Relaxed structures: BN

A uniaxial stress strained BN along [1-100]. Positive strain is tensile. The atoms and the rest of the lattice relaxed, so that the only stress is the imposed one.

BN (P-6m2), relaxed in r2SCAN+rVV10 (VASP):
{"group": "P-6m2", "cell": {"a": 2.502, "c": 6.45}, "sites": [["B", "1a", 0, 0, 0], ["B", "1d", "1/3", "2/3", 0.5], ["N", "1b", 0, 0, 0.5], ["N", "1e", "2/3", "1/3", 0]]}

BN (P-6m2), +1% uniaxial strain along [1-100], relaxed in r2SCAN+rVV10 (VASP):
{"group": "Amm2", "cell": {"a": 6.452, "b": 2.497, "c": 4.377}, "sites": [["B", "2a", 0, 0, 0.9985], ["B", "2b", 0.5, 0, 0.6689], ["N", "2a", 0, 0, 0.3311], ["N", "2b", 0.5, 0, 0.0015]]}

BN (P-6m2), +1% uniaxial strain along [1-100], relaxed in rev-vdW-DF2 (VASP):
{"group": "Amm2", "cell": {"a": 6.477, "b": 2.505, "c": 4.392}, "sites": [["B", "2a", 0, 0, 0.9989], ["B", "2b", 0.5, 0, 0.6686], ["N", "2a", 0, 0, 0.3314], ["N", "2b", 0.5, 0, 0.0011]]}

BN (P-6m2), +2% uniaxial strain along [1-100], relaxed in r2SCAN+rVV10 (VASP):
{"group": "Amm2", "cell": {"a": 6.453, "b": 2.492, "c": 4.42}, "sites": [["B", "2a", 0, 0, 0.9958], ["B", "2b", 0.5, 0, 0.6722], ["N", "2a", 0, 0, 0.3278], ["N", "2b", 0.5, 0, 0.0042]]}

BN (P-6m2), +2% uniaxial strain along [1-100], relaxed in rev-vdW-DF2 (VASP):
{"group": "Amm2", "cell": {"a": 6.476, "b": 2.5, "c": 4.435}, "sites": [["B", "2a", 0, 0, 0.9958], ["B", "2b", 0.5, 0, 0.6722], ["N", "2a", 0, 0, 0.3278], ["N", "2b", 0.5, 0, 0.0042]]}

BN (P-6m2), +3% uniaxial strain along [1-100], relaxed in r2SCAN+rVV10 (VASP):
{"group": "Amm2", "cell": {"a": 6.451, "b": 2.487, "c": 4.464}, "sites": [["B", "2a", 0, 0, 0.9939], ["B", "2b", 0.5, 0, 0.6747], ["N", "2a", 0, 0, 0.3254], ["N", "2b", 0.5, 0, 0.0061]]}

BN (P-6m2), +3% uniaxial strain along [1-100], relaxed in rev-vdW-DF2 (VASP):
{"group": "Amm2", "cell": {"a": 6.475, "b": 2.495, "c": 4.479}, "sites": [["B", "2a", 0, 0, 0.9936], ["B", "2b", 0.5, 0, 0.675], ["N", "2a", 0, 0, 0.3251], ["N", "2b", 0.5, 0, 0.0064]]}

BN (P-6m2), +3% uniaxial strain along [1-100], other dimensions held, relaxed in r2SCAN+rVV10 (VASP):
{"group": "Amm2", "cell": {"a": 6.45, "b": 2.502, "c": 4.464}, "sites": [["B", "2a", 0, 0, 0.9948], ["B", "2b", 0.5, 0, 0.6734], ["N", "2a", 0, 0, 0.3267], ["N", "2b", 0.5, 0, 0.0052]]}

BN (P-6m2), +3% uniaxial strain along [1-100], other dimensions held, relaxed in rev-vdW-DF2 (VASP):
{"group": "Amm2", "cell": {"a": 6.477, "b": 2.511, "c": 4.479}, "sites": [["B", "2a", 0, 0, 0.9948], ["B", "2b", 0.5, 0, 0.6734], ["N", "2a", 0, 0, 0.3266], ["N", "2b", 0.5, 0, 0.0052]]}
